Computed properties of Cd2Hg2SeTe3 (P-4m2)

The starting structure is that of CdTe (F-43m), with 1/2 of the Cd replaced by Hg and 1/4 of the Te replaced by Se in one ordered arrangement.

We optimised the atoms and lattice with plane-wave r2SCAN in our DFT code, keeping the symmetry. For comparison we relaxed it with PBEsol (our DFT code), the machine-learned potential MACE-MPA-0 and the hybrid HSE06 (our DFT code).

Computing times, on virtual CPUs of a shared AMD EPYC server
Method | k-points | One run
r2SCAN (our DFT code) | 6×6×2 | 60 s on 1 CPU
r2SCAN (VASP) | 6×6×2 | not given
PBEsol (our DFT code) | 6×6×2 | 31 s on 1 CPU
r2SCAN+D4+SOC (our DFT code) | 6×6×2 | 71 s on 2 CPUs
HSE06 (our DFT code) | 3×3×1 | 40 s on 1 CPU
MACE-MPA-0 | n/a | under 1 s on 1 CPU
One run is the wall time to compute the 8-atom cell from scratch, at fixed geometry with those k-points, plus any analysis of its bands, orbitals and charges, which differs between methods. Semilocal runs correct the energies, forces and stresses of HSE06 (our DFT code) for a coarse k-mesh, and a single run's time leaves them out.

The crystal is tetragonal (P-4m2). Its primitive cell in JSON:
{"lattice_angstrom": [[4.5788, 0.0, 0.0], [0.0, 4.5788, 0.0], [0.0, 0.0, 12.8498]], "species": ["Se", "Cd", "Cd", "Te", "Te", "Te", "Hg", "Hg"], "fractional": [[0.5, 0.5, 0.5], [0.5, 0.0, 0.6109], [0.0, 0.5, 0.3891], [0.0, 0.0, 0.2604], [0.5, 0.5, 0.0], [0.0, 0.0, 0.7396], [0.5, 0.0, 0.1301], [0.0, 0.5, 0.8699]]}

Cd has 2 Se at 2.70 and 2 Te at 2.82 Å; Hg has 4 Te at 2.83 to 2.84 Å.

At 0 K, PBEsol finds no imaginary vibration at the zone centre.

Property | r2SCAN | PBEsol | MACE-MPA-0 | HSE06
Formation energy (eV/atom) | −0.418 | −0.299 | −0.366 | −0.473
Bulk modulus (GPa) | n/a | 44 | 35 | n/a
Shear modulus (GPa) | n/a | 14 | 13 | n/a